Relaxed structures: RuRh3

One point defect at a time was put into RuRh3: Ru vacancy; Rh-on-Ru antisite; Ru-on-Rh antisite (site 1 of 2). The perfect cell has 32 atoms. Its lattice was held, and the atoms relaxed.

A neutral Ru vacancy in RuRh3 (I4/mmm), 32-atom cell, relaxed in r2SCAN (VASP):
{"group": "P4/mmm", "cell": {"a": 7.588, "c": 7.617}, "sites": [["Rh", "1b", 0, 0, 0.5], ["Rh", "1d", 0.5, 0.5, 0.5], ["Rh", "2e", 0, 0.5, 0.5], ["Rh", "4j", 0.2481, 0.2481, 0], ["Rh", "8s", 0, 0.2509, 0.251], ["Rh", "8t", 0.2501, 0.5, 0.2497], ["Ru", "1c", 0.5, 0.5, 0], ["Ru", "2f", 0, 0.5, 0], ["Ru", "4k", 0.2505, 0.2505, 0.5]]}

A neutral Ru vacancy in RuRh3 (I4/mmm), 32-atom cell, relaxed in PBEsol (VASP):
{"group": "P4/mmm", "cell": {"a": 7.541, "c": 7.565}, "sites": [["Rh", "1b", 0, 0, 0.5], ["Rh", "1d", 0.5, 0.5, 0.5], ["Rh", "2e", 0, 0.5, 0.5], ["Rh", "4j", 0.2482, 0.2482, 0], ["Rh", "8s", 0, 0.2507, 0.2509], ["Rh", "8t", 0.2501, 0.5, 0.2497], ["Ru", "1c", 0.5, 0.5, 0], ["Ru", "2f", 0, 0.5, 0], ["Ru", "4k", 0.2504, 0.2504, 0.5]]}

A neutral Rh-on-Ru antisite in RuRh3 (I4/mmm), 32-atom cell, relaxed in r2SCAN (VASP):
{"group": "P4/mmm", "cell": {"a": 7.588, "c": 7.617}, "sites": [["Rh", "1a", 0, 0, 0], ["Rh", "1b", 0, 0, 0.5], ["Rh", "1d", 0.5, 0.5, 0.5], ["Rh", "2e", 0, 0.5, 0.5], ["Rh", "4j", 0.2513, 0.2513, 0], ["Rh", "8s", 0, 0.2509, 0.2511], ["Rh", "8t", 0.25, 0.5, 0.25], ["Ru", "1c", 0.5, 0.5, 0], ["Ru", "2f", 0, 0.5, 0], ["Ru", "4k", 0.25, 0.25, 0.5]]}

A neutral Rh-on-Ru antisite in RuRh3 (I4/mmm), 32-atom cell, relaxed in PBEsol (VASP):
{"group": "P4/mmm", "cell": {"a": 7.541, "c": 7.565}, "sites": [["Rh", "1a", 0, 0, 0], ["Rh", "1b", 0, 0, 0.5], ["Rh", "1d", 0.5, 0.5, 0.5], ["Rh", "2e", 0, 0.5, 0.5], ["Rh", "4j", 0.2512, 0.2512, 0], ["Rh", "8s", 0, 0.2508, 0.251], ["Rh", "8t", 0.25, 0.5, 0.25], ["Ru", "1c", 0.5, 0.5, 0], ["Ru", "2f", 0, 0.5, 0], ["Ru", "4k", 0.25, 0.25, 0.5]]}

A neutral Ru-on-Rh antisite (site 1 of 2) in RuRh3 (I4/mmm), 32-atom cell, relaxed in r2SCAN (VASP):
{"group": "P4/mmm", "cell": {"a": 7.588, "c": 7.617}, "sites": [["Rh", "1d", 0.5, 0.5, 0.5], ["Rh", "2e", 0, 0.5, 0.5], ["Rh", "4j", 0.2499, 0.2499, 0], ["Rh", "8s", 0, 0.2489, 0.2509], ["Rh", "8t", 0.2499, 0.5, 0.2498], ["Ru", "1a", 0, 0, 0], ["Ru", "1b", 0, 0, 0.5], ["Ru", "1c", 0.5, 0.5, 0], ["Ru", "2f", 0, 0.5, 0], ["Ru", "4k", 0.2491, 0.2491, 0.5]]}

A neutral Ru-on-Rh antisite (site 1 of 2) in RuRh3 (I4/mmm), 32-atom cell, relaxed in PBEsol (VASP):
{"group": "P4/mmm", "cell": {"a": 7.541, "c": 7.565}, "sites": [["Rh", "1d", 0.5, 0.5, 0.5], ["Rh", "2e", 0, 0.5, 0.5], ["Rh", "4j", 0.2499, 0.2499, 0], ["Rh", "8s", 0, 0.2489, 0.2509], ["Rh", "8t", 0.2499, 0.5, 0.2498], ["Ru", "1a", 0, 0, 0], ["Ru", "1b", 0, 0, 0.5], ["Ru", "1c", 0.5, 0.5, 0], ["Ru", "2f", 0, 0.5, 0], ["Ru", "4k", 0.2492, 0.2492, 0.5]]}
